Relaxed structures: Ti3Mo3Al2C4

The amount of Mn in Ti3Mo3Al2C4 was varied, by putting it in place of one Mo atom (site 1 of 3) in cells of 36 and 24 atoms. In each cell the atoms and the lattice relaxed.

Ti3Mo3Al2C4 (P3m1), relaxed in PBE (GPAW):
{"group": "P3m1", "cell": {"a": 3.048, "c": 18.702}, "sites": [["Al", "1a", 0, 0, 0.2489], ["Al", "1a", 0, 0, 0.7504], ["C", "1b", "1/3", "2/3", 0.5703], ["C", "1b", "1/3", "2/3", 0.93], ["C", "1c", "2/3", "1/3", 0.0697], ["C", "1c", "2/3", "1/3", 0.4298], ["Mo", "1a", 0, 0, 0.4971], ["Mo", "1a", 0, 0, 0.9998], ["Mo", "1c", "2/3", "1/3", 0.6344], ["Ti", "1b", "1/3", "2/3", 0.128], ["Ti", "1b", "1/3", "2/3", 0.3702], ["Ti", "1c", "2/3", "1/3", 0.8714]]}

Mn substituting for Mo (site 1 of 3) in Ti3Mo3Al2C4 (P3m1), 11.1% Mn, spin-polarized, relaxed in PBE (GPAW):
{"group": "P31m", "cell": {"a": 5.281, "c": 18.592}, "sites": [["Al", "3c", 0, 0.3243, 0.7482], ["Al", "3c", 0, 0.3339, 0.2496], ["C", "1a", 0, 0, 0.0694], ["C", "1a", 0, 0, 0.4316], ["C", "2b", "1/3", "2/3", 0.0693], ["C", "2b", "1/3", "2/3", 0.4313], ["C", "3c", 0, 0.6661, 0.9287], ["C", "3c", 0, 0.6737, 0.573], ["Mn", "1a", 0, 0, 0.632], ["Mo", "2b", "1/3", "2/3", 0.6327], ["Mo", "3c", 0, 0.3329, 0.4991], ["Mo", "3c", 0, 0.3332, 0.999], ["Ti", "1a", 0, 0, 0.8699], ["Ti", "2b", "1/3", "2/3", 0.87], ["Ti", "3c", 0, 0.666, 0.3712], ["Ti", "3c", 0, 0.6666, 0.1279]]}

Mn substituting for Mo (site 1 of 3) in Ti3Mo3Al2C4 (P3m1), 16.7% Mn, spin-polarized, relaxed in PBE (GPAW):
24
Lattice="3.0508 0 0 -1.5254 2.642 0 0 0 36.9166" pbc="T T T"
Mo 0 0 0.08
C 1.525 0.881 1.385
Ti 0 1.761 2.475
Al 0 0 4.731
Ti 0 1.761 6.977
C 1.525 0.881 8.107
Mo 0 0 9.362
C 0 1.761 10.768
Mn 1.525 0.881 11.579
Al 0 0 13.658
Ti 1.525 0.881 15.907
C 0 1.761 17
Mo 0 0 18.306
C 1.525 0.881 19.613
Ti 0 1.761 20.701
Al 0 0 22.963
Ti 0 1.761 25.23
C 1.525 0.881 26.344
Mo 0 0 27.603
C 0 1.761 28.969
Mo 1.525 0.881 30.164
Al 0 0 32.334
Ti 1.525 0.881 34.596
C 0 1.761 35.691
